Relaxed structures: YCuPb

In YCuPb, every Cu atom was replaced by Ni, Ag or Au. Each began in the structure of YCuPb, and the atoms and the lattice relaxed within its symmetry.

YCuPb (P63/mmc), unstable to distortion according to a learned potential, relaxed in r2SCAN (our DFT code):
{"group": "P6_3/mmc", "cell": {"a": 4.55, "c": 7.57}, "sites": [["Cu", "2c", "1/3", "2/3", 0.25], ["Pb", "2d", "1/3", "2/3", 0.75], ["Y", "2a", 0, 0, 0]]}

YCuPb (P63/mmc), unstable to distortion according to a learned potential, relaxed in PBEsol (our DFT code):
{"group": "P6_3/mmc", "cell": {"a": 4.543, "c": 7.322}, "sites": [["Cu", "2c", "1/3", "2/3", 0.25], ["Pb", "2d", "1/3", "2/3", 0.75], ["Y", "2a", 0, 0, 0]]}

YCuPb (P63/mmc), unstable to distortion according to a learned potential, relaxed in rev-vdW-DF2 (VASP):
{"group": "P6_3/mmc", "cell": {"a": 4.583, "c": 7.369}, "sites": [["Cu", "2c", "1/3", "2/3", 0.25], ["Pb", "2d", "1/3", "2/3", 0.75], ["Y", "2a", 0, 0, 0]]}

YCuPb (P63/mmc), unstable to distortion according to a learned potential, relaxed in r2SCAN+rVV10 (our DFT code):
{"group": "P6_3/mmc", "cell": {"a": 4.539, "c": 7.487}, "sites": [["Cu", "2c", "1/3", "2/3", 0.25], ["Pb", "2d", "1/3", "2/3", 0.75], ["Y", "2a", 0, 0, 0]]}

YCuPb (P63/mmc), unstable to distortion according to a learned potential, relaxed in HSE06 (our DFT code):
{"group": "P6_3/mmc", "cell": {"a": 4.577, "c": 7.53}, "sites": [["Cu", "2c", "1/3", "2/3", 0.25], ["Pb", "2d", "1/3", "2/3", 0.75], ["Y", "2a", 0, 0, 0]]}

YCuPb (P63/mmc), unstable to distortion according to a learned potential, relaxed in HSE12s+SOC (our DFT code):
{"group": "P6_3/mmc", "cell": {"a": 4.58, "c": 7.52}, "sites": [["Cu", "2c", "1/3", "2/3", 0.25], ["Pb", "2d", "1/3", "2/3", 0.75], ["Y", "2a", 0, 0, 0]]}

YNiPb (P63/mmc), unstable to distortion according to a learned potential, relaxed in PBEsol (our DFT code):
{"group": "P6_3/mmc", "cell": {"a": 4.531, "c": 6.968}, "sites": [["Ni", "2c", "1/3", "2/3", 0.25], ["Pb", "2d", "1/3", "2/3", 0.75], ["Y", "2a", 0, 0, 0]]}

YNiPb (P63/mmc), unstable to distortion according to a learned potential, relaxed in rev-vdW-DF2 (VASP):
{"group": "P6_3/mmc", "cell": {"a": 4.567, "c": 7.014}, "sites": [["Ni", "2c", "1/3", "2/3", 0.25], ["Pb", "2d", "1/3", "2/3", 0.75], ["Y", "2a", 0, 0, 0]]}

YNiPb (P63/mmc), unstable to distortion according to a learned potential, relaxed in r2SCAN+rVV10 (our DFT code):
{"group": "P6_3/mmc", "cell": {"a": 4.541, "c": 7.052}, "sites": [["Ni", "2c", "1/3", "2/3", 0.25], ["Pb", "2d", "1/3", "2/3", 0.75], ["Y", "2a", 0, 0, 0]]}

YNiPb (P63/mmc), unstable to distortion according to a learned potential, relaxed in HSE06 (our DFT code):
{"group": "P6_3/mmc", "cell": {"a": 4.564, "c": 7.048}, "sites": [["Ni", "2c", "1/3", "2/3", 0.25], ["Pb", "2d", "1/3", "2/3", 0.75], ["Y", "2a", 0, 0, 0]]}

YNiPb (P63/mmc), unstable to distortion according to a learned potential, relaxed in HSE12s+SOC (our DFT code):
{"group": "P6_3/mmc", "cell": {"a": 4.543, "c": 7.095}, "sites": [["Ni", "2c", "1/3", "2/3", 0.25], ["Pb", "2d", "1/3", "2/3", 0.75], ["Y", "2a", 0, 0, 0]]}

YAgPb (P63/mmc), unstable to distortion according to a learned potential, relaxed in PBEsol (our DFT code):
{"group": "P6_3/mmc", "cell": {"a": 4.785, "c": 7.213}, "sites": [["Ag", "2c", "1/3", "2/3", 0.25], ["Pb", "2d", "1/3", "2/3", 0.75], ["Y", "2a", 0, 0, 0]]}

YAgPb (P63/mmc), unstable to distortion according to a learned potential, relaxed in rev-vdW-DF2 (VASP):
{"group": "P6_3/mmc", "cell": {"a": 4.83, "c": 7.236}, "sites": [["Ag", "2c", "1/3", "2/3", 0.25], ["Pb", "2d", "1/3", "2/3", 0.75], ["Y", "2a", 0, 0, 0]]}

YAgPb (P63/mmc), unstable to distortion according to a learned potential, relaxed in r2SCAN+rVV10 (our DFT code):
{"group": "P6_3/mmc", "cell": {"a": 4.792, "c": 7.344}, "sites": [["Ag", "2c", "1/3", "2/3", 0.25], ["Pb", "2d", "1/3", "2/3", 0.75], ["Y", "2a", 0, 0, 0]]}

YAgPb (P63/mmc), unstable to distortion according to a learned potential, relaxed in HSE06 (our DFT code):
{"group": "P6_3/mmc", "cell": {"a": 4.823, "c": 7.389}, "sites": [["Ag", "2c", "1/3", "2/3", 0.25], ["Pb", "2d", "1/3", "2/3", 0.75], ["Y", "2a", 0, 0, 0]]}

YAgPb (P63/mmc), unstable to distortion according to a learned potential, relaxed in HSE12s+SOC (our DFT code):
{"group": "P6_3/mmc", "cell": {"a": 4.816, "c": 7.408}, "sites": [["Ag", "2c", "1/3", "2/3", 0.25], ["Pb", "2d", "1/3", "2/3", 0.75], ["Y", "2a", 0, 0, 0]]}

YAuPb (P63/mmc), unstable to distortion according to a learned potential, relaxed in PBEsol (our DFT code):
{"group": "P6_3/mmc", "cell": {"a": 4.812, "c": 7.033}, "sites": [["Au", "2c", "1/3", "2/3", 0.25], ["Pb", "2d", "1/3", "2/3", 0.75], ["Y", "2a", 0, 0, 0]]}

YAuPb (P63/mmc), unstable to distortion according to a learned potential, relaxed in rev-vdW-DF2 (VASP) (doubtful: it relaxed to a cell whose proportions differ from the given one's by over 8%):
{"group": "P6_3/mmc", "cell": {"a": 4.869, "c": 7.021}, "sites": [["Au", "2c", "1/3", "2/3", 0.25], ["Pb", "2d", "1/3", "2/3", 0.75], ["Y", "2a", 0, 0, 0]]}

YAuPb (P63/mmc), unstable to distortion according to a learned potential, relaxed in r2SCAN+rVV10 (our DFT code):
{"group": "P6_3/mmc", "cell": {"a": 4.771, "c": 7.362}, "sites": [["Au", "2c", "1/3", "2/3", 0.25], ["Pb", "2d", "1/3", "2/3", 0.75], ["Y", "2a", 0, 0, 0]]}

YAuPb (P63/mmc), unstable to distortion according to a learned potential, relaxed in HSE06 (our DFT code):
{"group": "P6_3/mmc", "cell": {"a": 4.806, "c": 7.348}, "sites": [["Au", "2c", "1/3", "2/3", 0.25], ["Pb", "2d", "1/3", "2/3", 0.75], ["Y", "2a", 0, 0, 0]]}

YAuPb (P63/mmc), unstable to distortion according to a learned potential, relaxed in HSE12s+SOC (our DFT code):
{"group": "P6_3/mmc", "cell": {"a": 4.767, "c": 7.436}, "sites": [["Au", "2c", "1/3", "2/3", 0.25], ["Pb", "2d", "1/3", "2/3", 0.75], ["Y", "2a", 0, 0, 0]]}

YAuPb (P63/mmc), held on the lattice of YCuPb, relaxed in r2SCAN (our DFT code):
{"group": "P6_3/mmc", "cell": {"a": 4.55, "c": 7.57}, "sites": [["Au", "2c", "1/3", "2/3", 0.25], ["Pb", "2d", "1/3", "2/3", 0.75], ["Y", "2a", 0, 0, 0]]}

YAuPb (P63/mmc), held on the lattice of YCuPb, relaxed in PBEsol (our DFT code):
{"group": "P6_3/mmc", "cell": {"a": 4.543, "c": 7.322}, "sites": [["Au", "2c", "1/3", "2/3", 0.25], ["Pb", "2d", "1/3", "2/3", 0.75], ["Y", "2a", 0, 0, 0]]}

YAuPb (P63/mmc), held on the lattice of YCuPb, relaxed in rev-vdW-DF2 (VASP):
{"group": "P6_3/mmc", "cell": {"a": 4.583, "c": 7.37}, "sites": [["Au", "2c", "1/3", "2/3", 0.25], ["Pb", "2d", "1/3", "2/3", 0.75], ["Y", "2a", 0, 0, 0]]}

YAuPb (P63/mmc), held on the lattice of YCuPb, relaxed in r2SCAN+rVV10 (our DFT code):
{"group": "P6_3/mmc", "cell": {"a": 4.539, "c": 7.487}, "sites": [["Au", "2c", "1/3", "2/3", 0.25], ["Pb", "2d", "1/3", "2/3", 0.75], ["Y", "2a", 0, 0, 0]]}

YAuPb (P63/mmc), held on the lattice of YCuPb, relaxed in HSE06 (our DFT code):
{"group": "P6_3/mmc", "cell": {"a": 4.577, "c": 7.531}, "sites": [["Au", "2c", "1/3", "2/3", 0.25], ["Pb", "2d", "1/3", "2/3", 0.75], ["Y", "2a", 0, 0, 0]]}

YAuPb (P63/mmc), held on the lattice of YCuPb, relaxed in HSE12s+SOC (our DFT code):
{"group": "P6_3/mmc", "cell": {"a": 4.58, "c": 7.52}, "sites": [["Au", "2c", "1/3", "2/3", 0.25], ["Pb", "2d", "1/3", "2/3", 0.75], ["Y", "2a", 0, 0, 0]]}
